Relaxed structures: Y3Rh2AuIn3

The amount of Cd in Y3Rh2AuIn3 was varied, by putting it in place of one In atom in cells of 54, 27 and 18 atoms. In each cell the atoms and the lattice relaxed.

Y3Rh2AuIn3 (P-62m), relaxed in r2SCAN-L (VASP) (doubtful: the k-mesh, or the interpolation on it, may be too coarse):
{"group": "P-62m", "cell": {"a": 7.688, "c": 3.857}, "sites": [["Au", "1a", 0, 0, 0], ["In", "3g", 0, 0.2709, 0.5], ["Rh", "2d", "1/3", "2/3", 0.5], ["Y", "3f", 0, 0.5934, 0]]}

Cd substituting for In in Y3Rh2AuIn3 (P-62m), 5.56% Cd, relaxed in r2SCAN (our DFT code) (doubtful: the k-mesh, or the interpolation on it, may be too coarse):
54
Lattice="7.5942 -0.0039 7.8244 -3.8011 6.5837 7.825 -3.7937 -6.5787 7.8244" pbc="T T T"
Au 0.002 -0.003 3.918
In -1.011 -1.758 5.878
In 2.028 -0.004 5.878
In -1.013 1.755 5.863
Y -2.246 -3.896 7.823
Y 1.556 -2.695 7.82
Y -3.103 -0.004 7.835
Au -0.001 0.001 7.835
Y 4.497 -0.003 7.823
Y 1.555 2.685 7.835
Y -2.244 3.886 7.831
Au -3.797 6.576 7.818
Rh -0.005 -4.398 9.776
Rh 3.812 -2.195 9.776
Rh -3.792 -2.145 9.777
In -1.002 -1.771 9.782
In 2.035 -0.018 9.782
In -1.014 1.757 9.79
Rh -3.803 2.194 9.782
Rh 3.754 2.211 9.777
Rh 0.001 4.39 9.782
Y -2.246 -3.895 11.739
Y 1.559 -2.7 11.739
Y -3.104 -0.01 11.725
Au 0.005 -0.008 11.738
Y 4.496 -0.002 11.739
Y 1.56 2.683 11.725
Y -2.249 3.896 11.728
In 2.782 -4.818 13.713
Rh -0.003 -4.389 13.693
Rh -3.796 -2.194 13.687
Rh 3.803 -2.192 13.693
In -1.013 -1.761 13.694
In -5.561 -0.002 13.686
In 2.032 -0.003 13.694
In -1.018 1.763 13.68
Rh -3.803 2.197 13.694
Rh 3.798 2.191 13.687
Rh -0.001 4.392 13.694
In 2.782 4.815 13.686
Y -3.111 0 15.648
Au -0.007 0.012 15.638
Y 1.556 2.694 15.648
Y 1.552 -2.688 15.654
Cd 2.783 -4.82 17.604
In -1.009 -1.735 17.607
In -5.577 0 17.605
In 2.007 0.006 17.607
In -1.017 1.762 17.602
In 2.789 4.83 17.605
Y 1.554 -2.691 19.559
Y -3.11 0.003 19.562
Au -0.009 0.016 19.576
Y 1.552 2.695 19.562

Cd substituting for In in Y3Rh2AuIn3 (P-62m), 5.56% Cd, relaxed in PBEsol (our DFT code) (doubtful: the k-mesh, or the interpolation on it, may be too coarse):
54
Lattice="7.5255 -0.003 7.7502 -3.7658 6.5225 7.7506 -3.7602 -6.5187 7.7502" pbc="T T T"
Au 0.002 -0.003 3.881
In -1.003 -1.743 5.822
In 2.012 -0.003 5.822
In -1.005 1.741 5.809
Y 1.541 -2.67 7.747
Au -3.762 6.516 7.746
Y -2.229 -3.86 7.752
Y -3.077 -0.004 7.759
Au -0.001 0.002 7.758
Y 4.457 0 7.752
Y 1.542 2.662 7.759
Y -2.223 3.851 7.756
Rh -0.003 -4.357 9.683
Rh 3.774 -2.176 9.683
Rh -3.758 -2.131 9.685
In -0.995 -1.754 9.689
In 2.017 -0.015 9.689
In -1.007 1.744 9.696
Rh -3.768 2.174 9.689
Rh 3.725 2.189 9.685
Rh 0.001 4.35 9.689
Y -2.229 -3.858 11.625
Y 1.545 -2.675 11.627
Y -3.077 -0.009 11.616
Au 0.004 -0.006 11.627
Y 4.456 0.001 11.625
Y 1.546 2.661 11.616
Y -2.228 3.86 11.62
In 2.756 -4.773 13.581
Rh -0.002 -4.349 13.562
Rh -3.762 -2.175 13.558
Rh 3.768 -2.172 13.562
In -1.005 -1.748 13.563
In -5.511 -0.003 13.557
In 2.016 -0.004 13.563
In -1.01 1.749 13.551
Rh -3.769 2.175 13.563
Rh 3.764 2.171 13.558
Rh 0.001 4.352 13.563
In 2.758 4.771 13.557
Y 1.54 -2.667 15.508
Y -3.083 0 15.499
Au -0.006 0.01 15.487
Y 1.542 2.67 15.499
Cd 2.758 -4.777 17.437
In -1.001 -1.723 17.438
In -5.524 0 17.439
In 1.992 0.006 17.438
In -1.008 1.745 17.434
In 2.762 4.784 17.439
Y 1.542 -2.67 19.37
Y -3.082 0.003 19.378
Au -0.008 0.014 19.388
Y 1.538 2.67 19.378

Cd substituting for In in Y3Rh2AuIn3 (P-62m), 11.1% Cd, relaxed in r2SCAN (our DFT code) (doubtful: the k-mesh, or the interpolation on it, may be too coarse):
27
Lattice="7.5712 -0.0046 3.934 -3.7898 6.564 3.9342 -3.7816 -6.5592 3.934" pbc="T T T"
Au -0.002 0.003 0.012
In -0.999 -1.747 1.968
In 2.013 -0.008 1.968
Cd -1.015 1.758 1.981
Y -2.235 -3.879 3.934
Y 1.56 -2.701 3.924
Y -3.089 -0.012 3.941
Au 0.01 -0.017 3.938
Y 4.476 -0.004 3.934
Y 1.555 2.669 3.941
Y -2.242 3.883 3.935
In 2.783 -4.82 5.914
Rh 0.001 -4.387 5.912
Rh 3.799 -2.194 5.912
Rh -3.778 -2.134 5.906
In -0.997 -1.765 5.907
In -5.575 0.01 5.889
In 2.027 -0.019 5.907
In -1.01 1.749 5.871
Rh -3.794 2.183 5.9
Rh 3.737 2.205 5.906
Rh 0.006 4.377 5.9
In 2.778 4.833 5.889
Au -0.009 0.015 7.848
Y 1.553 -2.689 7.873
Y -3.101 0.003 7.857
Y 1.548 2.687 7.857

Cd substituting for In in Y3Rh2AuIn3 (P-62m), 11.1% Cd, relaxed in PBEsol (our DFT code) (doubtful: the k-mesh, or the interpolation on it, may be too coarse):
27
Lattice="7.5084 -0.0031 3.8911 -3.7569 6.5071 3.891 -3.7515 -6.504 3.8911" pbc="T T T"
Au -0.001 0.001 0.012
In -0.995 -1.736 1.947
In 2.001 -0.007 1.947
Cd -1.006 1.743 1.956
Y -2.221 -3.846 3.895
Y 1.545 -2.675 3.883
Y -3.064 -0.006 3.894
Au 0.008 -0.014 3.89
Y 4.441 0 3.895
Y 1.537 2.65 3.894
Y -2.22 3.846 3.888
In 2.757 -4.775 5.849
Rh 0.001 -4.348 5.846
Rh 3.765 -2.175 5.846
Rh -3.745 -2.122 5.84
In -0.989 -1.749 5.84
In -5.522 0.009 5.827
In 2.009 -0.018 5.84
In -1.003 1.737 5.81
Rh -3.76 2.164 5.837
Rh 3.71 2.183 5.84
Rh 0.006 4.339 5.837
In 2.754 4.787 5.827
Y 1.54 -2.667 7.79
Y -3.074 0.002 7.772
Au -0.008 0.013 7.767
Y 1.536 2.663 7.772

Cd substituting for In in Y3Rh2AuIn3 (P-62m), 16.7% Cd, relaxed in r2SCAN (our DFT code) (doubtful: the k-mesh, or the interpolation on it, may be too coarse):
{"group": "Amm2", "cell": {"a": 7.754, "b": 13.17, "c": 7.643}, "sites": [["Au", "4c", 0.2478, 0, 0.999], ["Cd", "2b", 0.5, 0, 0.731], ["In", "2a", 0, 0, 0.7307], ["In", "4d", 0, 0.1342, 0.1361], ["In", "4e", 0.5, 0.1318, 0.1344], ["Rh", "4d", 0, 0.1673, 0.4995], ["Rh", "4e", 0.5, 0.17, 0.4959], ["Y", "4c", 0.2502, 0, 0.4097], ["Y", "8f", 0.2504, 0.2041, 0.7973]]}

Cd substituting for In in Y3Rh2AuIn3 (P-62m), 16.7% Cd, relaxed in PBEsol (our DFT code) (doubtful: the k-mesh, or the interpolation on it, may be too coarse):
{"group": "Amm2", "cell": {"a": 7.669, "b": 13.065, "c": 7.572}, "sites": [["Au", "4c", 0.2518, 0, 0.9994], ["Cd", "2a", 0, 0, 0.7311], ["In", "2b", 0.5, 0, 0.7307], ["In", "4d", 0, 0.1324, 0.1342], ["In", "4e", 0.5, 0.1344, 0.1361], ["Rh", "4d", 0, 0.1694, 0.4963], ["Rh", "4e", 0.5, 0.1672, 0.4997], ["Y", "4c", 0.2494, 0, 0.41], ["Y", "8f", 0.2494, 0.2037, 0.7966]]}

Cd substituting for In in Y3Rh2AuIn3 (P-62m), 16.7% Cd, relaxed in r2SCAN-L (VASP) (doubtful: the k-mesh, or the interpolation on it, may be too coarse):
{"group": "Amm2", "cell": {"a": 7.754, "b": 13.248, "c": 7.68}, "sites": [["Au", "4c", 0.2527, 0, 0.9993], ["Cd", "2a", 0, 0, 0.7294], ["In", "2b", 0.5, 0, 0.7287], ["In", "4d", 0, 0.1326, 0.1349], ["In", "4e", 0.5, 0.1354, 0.137], ["Rh", "4d", 0, 0.17, 0.4962], ["Rh", "4e", 0.5, 0.1672, 0.4998], ["Y", "4c", 0.2497, 0, 0.4081], ["Y", "8f", 0.2496, 0.2035, 0.7978]]}
